Relaxed structures: MgZn3S4

Films of MgZn3S4 with (100) faces were cut to different thicknesses. Each has the bulk's composition, and bare surfaces. Indices refer to the conventional cell of the ordered crystal (Pmn21). On the hexagonal axes of the simpler crystal in which Mg and Zn aren't told apart, (100) is of the type {11-20}. The in-plane lattice was held at the bulk's, and all atoms relaxed.

MgZn3S4 (Pmn21), relaxed in PBEsol (VASP):
{"group": "Pmn2_1", "cell": {"a": 3.832, "b": 13.376, "c": 6.249}, "sites": [["Mg", "2a", 0, 0.0446, 0.9972], ["S", "2a", 0, 0.0518, 0.3851], ["S", "2a", 0, 0.218, 0.873], ["S", "2a", 0, 0.5389, 0.3727], ["S", "2a", 0, 0.7041, 0.8728], ["Zn", "2a", 0, 0.2168, 0.5008], ["Zn", "2a", 0, 0.5407, 0.9991], ["Zn", "2a", 0, 0.7021, 0.4993]]}

The (100) surface of MgZn3S4 (Pmn21), 3.8 Å film, relaxed in PBEsol (VASP):
16
Lattice="13.3762 0 0 0 6.2485 0 0 0 14.9159" pbc="T T F"
S 10.571 2.205 6.039
S 12.945 5.51 6.217
S 5.975 5.297 6.495
S 3.839 2.172 6.74
Zn 10.962 0.135 6.812
Mg 12.475 3.308 6.958
Zn 5.78 3.188 7.258
Zn 4.203 0.054 7.438
Zn 9.173 3.178 7.478
Zn 7.596 0.064 7.658
Mg 0.901 0.184 7.958
Zn 2.414 3.26 8.104
S 9.537 5.296 8.175
S 7.401 2.173 8.421
S 0.431 2.386 8.699
S 2.805 5.33 8.876

The (100) surface of MgZn3S4 (Pmn21), 5.7 Å film, relaxed in PBEsol (VASP):
24
Lattice="13.3762 0 0 0 6.2485 0 0 0 16.8317" pbc="T T F"
S 12.829 5.549 6.31
S 3.836 2.273 6.413
S 10.334 2.272 6.397
S 6.262 5.396 6.409
Mg 12.481 3.237 6.7
Zn 4.319 0.141 6.904
Zn 10.845 0.152 6.886
Zn 5.792 3.262 6.902
S 7.201 2.236 8.416
S 0.6 2.376 8.416
Zn 2.885 2.984 8.416
Zn 9.453 2.976 8.416
S 2.903 5.361 8.416
S 9.457 5.36 8.416
Mg 0.55 6.144 8.416
Zn 7.218 6.104 8.416
Zn 4.319 0.141 9.927
Zn 10.845 0.152 9.945
Zn 5.792 3.262 9.93
Mg 12.481 3.237 10.132
S 3.836 2.273 10.419
S 10.334 2.272 10.435
S 6.262 5.396 10.423
S 12.829 5.549 10.522

The (100) surface of MgZn3S4 (Pmn21), 7.7 Å film, relaxed in PBEsol (VASP):
32
Lattice="13.3762 0 0 0 6.2485 0 0 0 18.7476" pbc="T T F"
S 12.785 5.556 6.231
S 3.876 2.28 6.432
S 10.337 2.274 6.36
S 6.227 5.404 6.401
Mg 12.436 3.287 6.804
Zn 10.846 0.175 6.932
Zn 4.327 0.165 7.022
Zn 5.793 3.292 7.009
Mg 0.566 6.182 8.248
Zn 2.862 3.042 8.345
Zn 9.413 3.025 8.304
Zn 7.249 6.147 8.315
S 0.612 2.385 8.427
S 9.462 5.381 8.432
S 7.209 2.252 8.471
S 2.887 5.389 8.471
S 3.914 2.257 10.315
S 10.489 2.264 10.277
S 6.167 5.377 10.277
S 12.764 5.509 10.321
Zn 6.127 3.023 10.432
Zn 3.964 6.149 10.444
Zn 10.514 6.166 10.402
Mg 12.81 3.058 10.499
Zn 7.583 0.168 11.739
Zn 9.049 3.29 11.725
Zn 2.53 3.299 11.816
Mg 0.94 0.162 11.943
S 7.149 2.279 12.347
S 9.5 5.405 12.316
S 3.039 5.399 12.388
S 0.592 2.432 12.517

The (100) surface of MgZn3S4 (Pmn21), 9.6 Å film, relaxed in PBEsol (VASP):
40
Lattice="13.3762 0 0 0 6.2485 0 0 0 20.6634" pbc="T T F"
S 12.777 5.582 6.234
S 3.892 2.299 6.429
S 10.314 2.294 6.398
S 6.259 5.425 6.428
Mg 12.432 3.297 6.726
Zn 10.837 0.191 6.934
Zn 4.344 0.181 6.994
Zn 5.812 3.307 6.987
S 0.634 2.387 8.315
Mg 0.56 6.184 8.271
Zn 2.881 3.049 8.357
Zn 9.428 3.038 8.375
S 2.886 5.394 8.42
S 9.448 5.392 8.431
Zn 7.238 6.16 8.379
S 7.223 2.263 8.451
S 3.901 2.278 10.332
S 10.49 2.283 10.332
Zn 6.114 3.054 10.332
Mg 12.825 3.054 10.332
S 6.164 5.398 10.332
S 12.759 5.506 10.332
Zn 3.96 6.184 10.332
Zn 10.525 6.196 10.332
S 7.223 2.263 12.213
S 2.886 5.394 12.244
S 9.448 5.392 12.232
S 0.634 2.387 12.348
Zn 2.881 3.049 12.306
Zn 9.428 3.038 12.288
Zn 7.238 6.16 12.285
Mg 0.56 6.184 12.392
Zn 4.344 0.181 13.67
Zn 10.837 0.191 13.729
Zn 5.812 3.307 13.676
Mg 12.432 3.297 13.937
S 3.892 2.299 14.234
S 6.259 5.425 14.236
S 10.314 2.294 14.266
S 12.777 5.582 14.429
